Relaxed structures: Hf3N4

One point defect at a time was put into Hf3N4: N vacancy; Hf vacancy (6-fold site); Hf interstitial. The perfect cell has 28 atoms. Its lattice was held, and the atoms relaxed.

A neutral Hf vacancy (6-fold site) in Hf3N4 (Fd-3m), 28-atom cell, spin-polarized, relaxed in PBEsol (VASP):
{"group": "P2/m", "cell": {"a": 6.353, "b": 6.353, "c": 8.984, "beta": 90.0}, "sites": [["Hf", "1a", 0, 0, 0], ["Hf", "1d", 0.5, 0, 0], ["Hf", "1f", 0, 0.5, 0.5], ["Hf", "2m", 0.235, 0, 0.6295], ["Hf", "2n", 0.2433, 0.5, 0.8812], ["Hf", "4o", 0.2653, 0.2535, 0.258], ["N", "2m", 0.0272, 0, 0.2374], ["N", "2m", 0.4921, 0, 0.2426], ["N", "2n", 0.022, 0.5, 0.2563], ["N", "2n", 0.4834, 0.5, 0.2315], ["N", "4o", 0.2227, 0.2493, 0.4904], ["N", "4o", 0.2493, 0.2304, 0.0092]]}

A neutral Hf interstitial in Hf3N4 (Fd-3m), 28-atom cell, relaxed in PBEsol (VASP):
29
Lattice="0 -4.492 -4.492 0 -4.492 4.492 -8.984 0 0" pbc="T T T"
N -7.883 -5.554 -3.408
N -3.333 -5.611 -3.367
N -5.594 -3.454 -3.438
Hf -7.861 -3.377 -3.362
Hf -3.369 -3.377 -3.361
N -1.144 -3.3 -3.284
Hf -1.043 -5.573 -3.247
Hf -2.023 -1.912 -1.895
N -5.844 -1.453 -1.438
Hf -5.695 -3.491 -1.165
N -7.839 -3.33 -1.184
N -3.333 -7.875 -1.103
Hf -1.044 -7.755 -1.066
N -5.507 -5.61 -1.103
Hf -3.369 -5.623 -1.115
N -1.231 -5.635 -1.128
N -3.406 -3.371 -1.127
Hf -7.861 -1.13 -1.116
N -7.883 -7.915 -1.047
N -0.894 -0.808 -0.793
Hf -4.715 -0.351 -0.334
Hf -0.035 -4.464 0.043
Hf -5.695 -5.672 1.017
N -5.539 -3.501 1.006
N -3.405 -5.635 1.137
Hf -3.369 -3.377 1.131
N -7.839 -5.691 1.177
N -1.199 -3.252 1.255
Hf -6.703 -2.289 2.218
